Relaxed structures: Pb2Ge2S3Se3

In Pb2Ge2S3Se3, every Pb atom was replaced by Sn or Ba. Each began in the structure of Pb2Ge2S3Se3, and the atoms and the lattice relaxed within its symmetry.

Sn2Ge2S3Se3 (C2/m), held on the lattice of Pb2Ge2S3Se3, relaxed in rev-vdW-DF2 (VASP):
{"group": "C2/m", "cell": {"a": 18.473, "b": 3.764, "c": 7.092, "beta": 96.98}, "sites": [["Ge", "4i", 0.0966, 0, 0.6861], ["S", "2a", 0, 0, 0], ["S", "4i", 0.164, 0.5, 0.8719], ["Se", "2d", 0, 0.5, 0.5], ["Se", "4i", 0.1746, 0, 0.3895], ["Sn", "4i", 0.0938, 0.5, 0.1784]]}
